Computed properties of In2GaAl2P2As3 (Pm)

In2GaAl2P2As3 was derived from Ga3Al2P2As3 (R3m; itself made from GaAs by substitution) by replacing 66.7% of the Ga by In in an ordered pattern.

The geometry is from PBEsol (VASP, 450 eV cutoff) under symmetry constraints. Single-point runs followed with the hybrid PBE0 (VASP).

Computing times, on virtual CPUs of a shared server
Method | k-points | One run
PBEsol (VASP) | 5×3×1 | not given
r2SCAN (GPAW) | 5×3×1 | 21 min on 6 CPUs
PBE0 (VASP) | 3×2×1 | not given
One run is the wall time to compute the 20-atom cell from scratch, at fixed geometry with those k-points, plus any analysis of its bands, orbitals and charges, which differs between methods.

The formation energy's elemental references include orthorhombic P.

The crystal is monoclinic (Pm). Its primitive cell in extended XYZ format, in Å:
20
Lattice="2.0378 -3.5295 0 6.102 3.523 0.0021 2.0382 1.1768 16.5767" pbc="T T T"
Al 4.088 0.007 0.002
Al 6.096 3.519 0.016
Al 6.094 1.165 6.677
Al 2.035 1.175 6.674
P 4.055 -0.012 7.406
P 6.105 3.525 7.306
P 6.098 1.168 4.32
P 2.037 1.176 4.318
In 6.096 -1.186 13.205
In 6.117 3.532 9.846
In 6.106 -1.181 3.421
In 2.036 -1.178 3.416
Ga 8.171 2.364 13.271
Ga 4.047 -0.017 9.786
As 6.201 1.227 14.127
As 1.964 1.134 14.14
As 6.009 -1.237 10.601
As 8.231 2.399 10.818
As 4.068 2.348 0.801
As 2.044 -1.173 0.771

Property | Method and value
Band gap (eV) | PBEsol gives 0.73, PBE0 gives 2.38
Formation energy (eV/atom) | PBEsol gives −0.319
Volume per atom (Å³) | PBEsol gives 23.80

In PBEsol the gap is direct in this ordered cell; the valence edge is mainly As p; the conduction edge is mainly As s, Ga s and In s. The tight-binding model GFN1-xTB has no result, as it failed a test of convergence.

At 0 K, the machine-learned potential PET-OMAD-S finds no imaginary vibration in a supercell of 40 atoms.